TiCuAl (P63/mmc)

The starting structure is a calculated one from the Alexandria database (agm002135627).

How was it computed?
r2SCAN: meta-GGA DFT (our DFT code), gave the structure
PBEsol: plane-wave DFT (our DFT code), relaxed for itself

Computing times, on virtual CPUs of a shared AMD EPYC server
Method | k-points | One run
r2SCAN (our DFT code) | 10×10×7 | 31 s on 1 CPU
PBEsol (our DFT code) | 10×10×7 | 14 s on 1 CPU
TPSS (Quantum ESPRESSO) | 10×10×7 | not given
HSE06 (our DFT code) | 8×8×6 | 26 s on 4 CPUs
One run is the wall time to compute the 6-atom cell from scratch, at fixed geometry with those k-points, plus any analysis of its bands, orbitals and charges, which differs between methods.

The plasma energy is the unscreened one, from the bands' slopes on the Fermi surface, which was sampled on a fine grid of its own, and not on the k-mesh. It is not the plasmon's energy, which is shifted by transitions between bands. Among metals that have been measured, Drude fits to optical data mostly come within 10% of such values for simple and noble metals. They are up to about 40% lower for transition metals and their compounds, and lower still for strongly correlated ones. The mean over directions is a root mean square, and can be far from the value in any one direction: here the values in the basal plane and along c differ by a factor of up to 2.0. The resistivity is only the part that phonons cause in a perfect, ordered crystal, by the Boltzmann equation with harmonic phonons and no thermal expansion. In tests, half of 74 compounds measured 1.1 to 2 times r2SCAN's value, or 1.2 to 2.1 times PBEsol's, in part from their defects. A quarter measured more, carbides often several times as much, and a few about a third less than was computed. With a mean free path under about 3 nm a real metal's resistivity begins to saturate. That is left out, and may be why PBEsol puts titanium's and vanadium's about 25% high. Vanadium's is 60% high in r2SCAN, which makes its coupling too strong. The mean over directions is the inverse of the mean conductivity, and is near a polycrystal's value.

Where are the atoms?
The crystal is hexagonal (P63/mmc). Its primitive cell in POSCAR format:
TiCuAl
1.0
4.2174 0 0
-2.1087 3.6524 0
0 0 5.6645
Al Ti Cu
2 2 2
Direct
0.3333 0.6667 0.75
0.6667 0.3333 0.25
0 0 0
0 0 0.5
0.3333 0.6667 0.25
0.6667 0.3333 0.75

What is known of its stability?
At 0 K, r2SCAN finds an imaginary vibration in a supercell of 288 atoms, which may only come from too few k-points, though PBEsol finds no imaginary vibration in a supercell of 192 atoms.

What does the calculation predict?
Method | Formation energy (eV/atom) | Volume per atom (Å³) | Resistivity from phonons at 300 K (mean over directions), in μΩ cm | Drude plasma energy (mean over directions), in eV
r2SCAN | −0.333 | 14.54 | n/a | 3.93
PBEsol | −0.314 | 14.31 | 46.2 | 4.09

It has no band gap in r2SCAN, and the states at the Fermi level are mainly Ti d. It has none in HSE06 either. The force field EAM disagrees on the volume per atom, giving 15.78 Å³.